Relaxed structures: CaV2O4

In CaV2O4, one V atom in 12 was replaced by Ti, Ni or Cd. All runs used one cell of 42 atoms, in which the atoms and the lattice relaxed.

CaV2O4 (Cmcm), spin-polarized, relaxed in r2SCAN:
{"group": "Cmcm", "cell": {"a": 3.048, "b": 9.727, "c": 9.951}, "sites": [["Ca", "4c", 0, 0.1133, 0.25], ["O", "4a", 0, 0, 0], ["O", "4c", 0, 0.4285, 0.25], ["O", "8f", 0, 0.2681, 0.6062], ["V", "8f", 0, 0.3671, 0.0703]]}

CaV2O4 (Cmcm), spin-polarized, relaxed in PBEsol (doubtful):
{"group": "Cmcm", "cell": {"a": 3.121, "b": 9.182, "c": 9.683}, "sites": [["Ca", "4c", 0, 0.127, 0.25], ["O", "4a", 0, 0, 0], ["O", "4c", 0, 0.4391, 0.25], ["O", "8f", 0, 0.26, 0.6037], ["V", "8f", 0, 0.3849, 0.0588]]}

CaV2O4 (Cmcm), spin-polarized, relaxed in r2SCAN+rVV10:
{"group": "Cmcm", "cell": {"a": 3.04, "b": 9.692, "c": 9.93}, "sites": [["Ca", "4c", 0, 0.1133, 0.25], ["O", "4a", 0, 0, 0], ["O", "4c", 0, 0.4288, 0.25], ["O", "8f", 0, 0.2681, 0.6065], ["V", "8f", 0, 0.3672, 0.0702]]}

Ti substituting for V in CaV2O4 (Cmcm), 1 in 12, spin-polarized, relaxed in PBEsol (doubtful):
42
Lattice="4.6421 -4.6425 0.0103 -4.6421 -4.6425 0.0103 0 0.0207 -9.7551" pbc="T T T"
V -0.021 -5.697 -9.154
V 3.116 -5.697 -9.154
Ti -3.095 -5.798 -9.106
O -1.55 -7.084 -8.702
O 1.547 -7.014 -8.732
O 0.003 -2.441 -8.712
Ca 0.009 -8.088 -7.289
O -3.095 -5.2 -7.311
O -0.024 -5.201 -7.299
O 3.118 -5.201 -7.299
Ca 1.547 -3.525 -7.252
Ca -1.556 -3.446 -7.299
O -1.545 -7.07 -5.863
O 1.547 -7.038 -5.871
O -0.002 -2.428 -5.873
V -3.095 -5.739 -5.426
V -0.013 -5.704 -5.442
V 3.108 -5.704 -5.442
O -4.636 -4.632 -4.864
O -1.553 -4.632 -4.864
O 1.547 -4.619 -4.864
V -0.007 -3.568 -4.285
V 3.101 -3.568 -4.285
V -3.095 -3.52 -4.271
O -1.543 -2.201 -3.86
O -0.004 -6.843 -3.849
O 1.547 -2.24 -3.839
Ca 1.547 -5.754 -2.453
O -3.095 -4.032 -2.458
Ca 0.01 -1.169 -2.451
Ca -1.558 -5.811 -2.44
O -0.024 -4.068 -2.445
O 3.119 -4.068 -2.445
O -0.021 -6.833 -1.015
O 1.547 -2.251 -1.021
O -1.527 -2.191 -1.025
V -3.095 -3.426 -0.658
V -0.017 -3.578 -0.583
V 3.111 -3.578 -0.583
O -4.591 -4.64 -0.003
O -1.598 -4.64 -0.003
O 1.547 -4.645 -0.004

Ti substituting for V in CaV2O4 (Cmcm), 1 in 12, spin-polarized, relaxed in r2SCAN+rVV10:
42
Lattice="4.5426 -4.8596 0.0005 -4.5426 -4.8596 0.0005 0 0.0001 -9.9745" pbc="T T T"
V -0.008 -6.167 -9.266
V 3.036 -6.167 -9.266
Ti -3.028 -6.097 -9.294
O -1.566 -7.461 -8.897
O 1.514 -7.478 -8.903
O 0.051 -2.601 -8.898
O -3.028 -5.455 -7.552
Ca -0.005 -8.588 -7.468
O -0.012 -5.546 -7.472
O 3.041 -5.546 -7.472
Ca -1.509 -3.728 -7.469
Ca 1.514 -3.797 -7.442
O 1.514 -7.443 -6.061
O -1.549 -7.452 -6.043
O 0.034 -2.593 -6.044
V -0.006 -6.143 -5.682
V 3.035 -6.143 -5.682
V -3.028 -6.137 -5.637
O 1.514 -4.873 -5.005
O -1.464 -4.834 -4.999
O 4.493 -4.834 -4.999
V -3.028 -3.585 -4.301
V 0.007 -3.555 -4.284
V 3.021 -3.555 -4.284
O 0.011 -7.111 -3.937
O -1.525 -2.251 -3.937
O 1.514 -2.285 -3.881
Ca -1.511 -5.964 -2.491
Ca 1.514 -5.974 -2.51
O -3.028 -4.236 -2.487
O 0.002 -4.213 -2.497
O 3.027 -4.213 -2.497
Ca -0.004 -1.105 -2.492
O -0.015 -7.137 -1.064
O -1.499 -2.277 -1.065
O 1.514 -2.23 -1.072
V -3.028 -3.568 -0.707
V 0.009 -3.564 -0.706
V 3.019 -3.564 -0.706
O -4.511 -4.887 -0.002
O -1.546 -4.887 -0.002
O 1.514 -4.86 -0.005

Ni substituting for V in CaV2O4 (Cmcm), 1 in 12, spin-polarized, relaxed in PBEsol (doubtful):
42
Lattice="4.593 -4.7009 0.0144 -4.593 -4.7009 0.0144 0 0.0291 -9.7774" pbc="T T T"
O 1.531 -4.662 -9.75
V -0.03 -5.802 -9.144
V 3.092 -5.802 -9.144
Ni -3.062 -5.999 -9.031
O 1.531 -7.126 -8.752
O -1.455 -7.214 -8.728
O -0.076 -2.513 -8.742
Ca 0.021 -8.256 -7.333
O -0.006 -5.302 -7.325
O 3.068 -5.302 -7.325
Ca -1.552 -3.555 -7.347
Ca 1.531 -3.525 -7.349
O -3.062 -5.251 -7.201
O -1.537 -7.167 -5.892
O 1.531 -7.154 -5.892
O 0.006 -2.466 -5.906
V -3.062 -5.827 -5.484
V -0.006 -5.834 -5.513
V 3.068 -5.834 -5.513
O -4.582 -4.693 -4.866
O -1.542 -4.693 -4.866
O 1.531 -4.688 -4.866
V -3.062 -3.532 -4.255
V -0.014 -3.536 -4.245
V 3.076 -3.536 -4.245
O -1.531 -2.193 -3.862
O 1.531 -2.216 -3.854
O 0 -6.894 -3.847
Ca 1.531 -5.796 -2.451
O -3.062 -4.05 -2.452
Ca -1.548 -5.838 -2.38
O -0.02 -4.069 -2.429
O 3.082 -4.069 -2.429
Ca 0.017 -1.137 -2.394
O 0.014 -6.885 -1.023
O 1.531 -2.281 -1.036
O -1.545 -2.184 -1.037
V -3.062 -3.494 -0.656
V -0.015 -3.546 -0.612
V 3.077 -3.546 -0.612
O -4.565 -4.685 -0.02
O -1.559 -4.685 -0.02

Ni substituting for V in CaV2O4 (Cmcm), 1 in 12, spin-polarized, relaxed in r2SCAN+rVV10:
42
Lattice="4.5455 -4.8543 0.0012 -4.5455 -4.8543 0.0012 0 0.0023 -9.9218" pbc="T T T"
O 1.515 -4.899 -9.899
Ni -3.03 -6.158 -9.237
V -0.011 -6.152 -9.225
V 3.041 -6.152 -9.225
O -1.479 -7.471 -8.864
O 1.515 -7.478 -8.859
O -0.036 -2.616 -8.865
Ca 1.515 -3.728 -7.504
Ca 0.003 -8.618 -7.448
O 0.008 -5.537 -7.448
O 3.023 -5.537 -7.448
O -3.03 -5.444 -7.373
Ca -1.518 -3.763 -7.449
O -1.541 -7.453 -6.032
O 1.515 -7.421 -5.992
O 0.026 -2.599 -6.033
V -3.03 -6.164 -5.679
V -0.013 -6.142 -5.652
V 3.043 -6.142 -5.652
O -1.52 -4.884 -4.965
O 0.005 -0.03 -4.966
O 1.515 -4.803 -4.942
V -3.03 -3.579 -4.273
V 0.018 -3.546 -4.26
V 3.012 -3.546 -4.26
O -0.022 -7.126 -3.903
O -1.493 -2.271 -3.904
O 1.515 -2.215 -3.894
Ca 1.515 -5.966 -2.471
O -3.03 -4.161 -2.469
O 0.004 -4.196 -2.477
O 3.026 -4.196 -2.477
Ca 0.002 -1.092 -2.451
Ca -1.517 -5.947 -2.45
O 0.017 -7.104 -1.053
O 1.515 -2.283 -1.081
O -1.532 -2.25 -1.054
V -3.03 -3.595 -0.677
V 0.001 -3.551 -0.686
V 3.029 -3.551 -0.686
O -1.452 -4.805 -0.032
O 4.483 -4.805 -0.032

Cd substituting for V in CaV2O4 (Cmcm), 1 in 12, spin-polarized, relaxed in PBEsol (doubtful: the cells may be in different spin or electronic states, so their differences needn't come from the stated change):
42
Lattice="4.5483 -4.8063 0.0032 -4.5483 -4.8063 0.0032 0 0.0062 -9.9934" pbc="T T T"
V 0.005 -6.103 -9.33
V 3.028 -6.103 -9.33
Cd -3.032 -5.997 -9.163
O -1.395 -7.505 -8.94
O 1.516 -7.419 -8.949
O -0.121 -2.699 -8.943
O -0.009 -5.5 -7.512
O 3.041 -5.5 -7.512
Ca 1.516 -3.706 -7.464
Ca -0.017 -8.451 -7.429
Ca -1.499 -3.644 -7.432
O -3.032 -5.222 -7.199
O -1.56 -7.308 -6.022
O 1.516 -7.343 -6.019
O 0.044 -2.502 -6.025
V -0.016 -6.056 -5.689
V 3.048 -6.056 -5.689
V -3.032 -5.9 -5.504
O -1.447 -4.787 -4.952
O 1.516 -4.776 -5.021
O 4.48 -4.787 -4.952
V -3.032 -3.644 -4.362
V 0.012 -3.511 -4.296
V 3.021 -3.511 -4.296
O -0.002 -7.056 -3.95
O -1.514 -2.25 -3.954
O 1.516 -2.206 -3.901
Ca 1.516 -5.956 -2.545
O -3.032 -4.163 -2.549
O 0.033 -4.146 -2.522
O 2.999 -4.146 -2.522
Ca -1.504 -5.893 -2.438
Ca -0.012 -1.087 -2.442
O 1.516 -2.289 -1.151
O -0.005 -7.09 -1.081
O -1.511 -2.284 -1.084
V -3.032 -3.559 -0.74
V 0.056 -3.57 -0.72
V 2.976 -3.57 -0.72
O -1.366 -4.798 -0.178
O 4.398 -4.798 -0.178
O 1.516 -4.851 -0.03

Cd substituting for V in CaV2O4 (Cmcm), 1 in 12, spin-polarized, relaxed in r2SCAN+rVV10:
42
Lattice="4.5694 -4.892 -0.0105 -4.5694 -4.892 -0.0105 0 -0.022 -10.0025" pbc="T T T"
O 1.523 -4.995 -10
V 0.011 -6.256 -9.338
V 3.035 -6.256 -9.338
Cd -3.046 -6.14 -9.225
O -1.399 -7.649 -8.961
O 1.523 -7.604 -8.955
O -0.124 -2.757 -8.951
Ca 1.523 -3.848 -7.57
Ca -0.008 -8.643 -7.452
O -0.016 -5.608 -7.536
O 3.062 -5.608 -7.536
Ca -1.515 -3.751 -7.441
O -3.046 -5.363 -7.244
O -1.572 -7.503 -6.095
O 0.049 -2.611 -6.085
O 1.523 -7.449 -6.034
V -3.046 -6.246 -5.658
V -0.027 -6.181 -5.706
V 3.073 -6.181 -5.706
O -1.512 -4.928 -4.976
O 1.523 -4.825 -5.014
O -0.012 -0.036 -4.965
V -3.046 -3.606 -4.323
V 0.024 -3.569 -4.296
V 3.022 -3.569 -4.296
O -0.029 -7.191 -3.964
O -1.495 -2.299 -3.953
O 1.523 -2.233 -3.895
Ca -1.52 -5.984 -2.478
Ca 1.523 -6.023 -2.533
O 0.011 -4.261 -2.537
O 3.035 -4.261 -2.537
O -3.046 -4.192 -2.522
Ca -0.003 -1.092 -2.467
O 1.523 -2.373 -1.159
O 0.021 -7.171 -1.098
O -1.544 -2.279 -1.088
V -3.046 -3.606 -0.735
V 0.011 -3.594 -0.73
V 3.035 -3.594 -0.73
O -1.397 -4.845 -0.175
O 4.443 -4.845 -0.175
